Relaxed structures: InGa3SeS3

In InGa3SeS3, one Se atom in 4 was replaced by P, As or I. All runs used one cell of 32 atoms, in which the atoms and the lattice relaxed.

InGa3SeS3 (P3m1), relaxed in PBE+D3(BJ):
{"group": "P3m1", "cell": {"a": 3.704, "c": 15.866}, "sites": [["Ga", "1a", 0, 0, 0.1672], ["Ga", "1b", "1/3", "2/3", 0.6716], ["Ga", "1b", "1/3", "2/3", 0.8261], ["In", "1a", 0, 0, 0.3322], ["S", "1a", 0, 0, 0.6069], ["S", "1a", 0, 0, 0.8915], ["S", "1b", "1/3", "2/3", 0.4135], ["Se", "1b", "1/3", "2/3", 0.091]]}

P substituting for Se in InGa3SeS3 (P3m1), 1 in 4, spin-polarized, relaxed in PBE+D3(BJ):
{"group": "P3m1", "cell": {"a": 7.436, "c": 15.49}, "sites": [["Ga", "1a", 0, 0, 0.6714], ["Ga", "1a", 0, 0, 0.8297], ["Ga", "1c", "2/3", "1/3", 0.1641], ["Ga", "3d", 0.0006, 0.5003, 0.6711], ["Ga", "3d", 0.0007, 0.5003, 0.8297], ["Ga", "3d", 0.1587, 0.3173, 0.1609], ["In", "1c", "2/3", "1/3", 0.3329], ["In", "3d", 0.1672, 0.3344, 0.3305], ["P", "1a", 0, 0, 0.0911], ["S", "1a", 0, 0, 0.4134], ["S", "1c", "2/3", "1/3", 0.6062], ["S", "1c", "2/3", "1/3", 0.8948], ["S", "3d", 0.0011, 0.5005, 0.4148], ["S", "3d", 0.1663, 0.3326, 0.8957], ["S", "3d", 0.1666, 0.3331, 0.6057], ["Se", "3d", 0.0015, 0.5008, 0.0903]]}

As substituting for Se in InGa3SeS3 (P3m1), 1 in 4, spin-polarized, relaxed in PBE+D3(BJ):
{"group": "P3m1", "cell": {"a": 7.458, "c": 15.505}, "sites": [["As", "1a", 0, 0, 0.0845], ["Ga", "1a", 0, 0, 0.6708], ["Ga", "1a", 0, 0, 0.8289], ["Ga", "1c", "2/3", "1/3", 0.1646], ["Ga", "3d", 0.0004, 0.5002, 0.8294], ["Ga", "3d", 0.0005, 0.5003, 0.6708], ["Ga", "3d", 0.1605, 0.3209, 0.1621], ["In", "1c", "2/3", "1/3", 0.3333], ["In", "3d", 0.1672, 0.3345, 0.3315], ["S", "1a", 0, 0, 0.4138], ["S", "1c", "2/3", "1/3", 0.6063], ["S", "1c", "2/3", "1/3", 0.8944], ["S", "3d", 0.0006, 0.5003, 0.4152], ["S", "3d", 0.1663, 0.3325, 0.8948], ["S", "3d", 0.1667, 0.3333, 0.6058], ["Se", "3d", 0.0017, 0.5009, 0.0914]]}

I substituting for Se in InGa3SeS3 (P3m1), 1 in 4, spin-polarized, relaxed in PBE+D3(BJ):
{"group": "P3m1", "cell": {"a": 7.459, "c": 15.941}, "sites": [["Ga", "1a", 0, 0, 0.6691], ["Ga", "1a", 0, 0, 0.8231], ["Ga", "1c", "2/3", "1/3", 0.1684], ["Ga", "3d", 0.1822, 0.3645, 0.1742], ["Ga", "3d", 0.5003, 0.0006, 0.6697], ["Ga", "3d", 0.5004, 0.0007, 0.8237], ["I", "1a", 0, 0, 0.0777], ["In", "1c", "2/3", "1/3", 0.333], ["In", "3d", 0.1682, 0.3364, 0.3371], ["S", "1a", 0, 0, 0.4149], ["S", "1c", "2/3", "1/3", 0.6057], ["S", "1c", "2/3", "1/3", 0.8892], ["S", "3d", 0.1668, 0.3336, 0.8877], ["S", "3d", 0.1669, 0.3338, 0.6062], ["S", "3d", 0.5021, 0.0042, 0.4158], ["Se", "3d", 0.5004, 0.0008, 0.0919]]}
